Relaxed structures: Cd5Se4Te

The amount of Bi in Cd5Se4Te was varied, by putting it in place of one Se atom (site 2 of 2) in cells of 20 and 10 atoms. In each cell the atoms and the lattice relaxed.

Bi substituting for Se (site 2 of 2) in Cd5Se4Te (I-4m2), 25% Bi, spin-polarized, relaxed in PBE (VASP):
10
Lattice="0 -4.3969 0 -4.4038 0 0 2.2019 -2.1984 -16.8803" pbc="T T T"
Bi -2.202 -4.397 -15.236
Cd 0 -4.397 -13.255
Se 0 -2.198 -11.682
Cd -2.202 -2.198 -10.118
Te -2.202 -4.397 -8.344
Cd 0 -4.397 -6.573
Se 0 -2.198 -5.018
Cd -2.202 -2.198 -3.474
Se -2.202 -4.397 -1.914
Cd 0 -4.397 -0.348
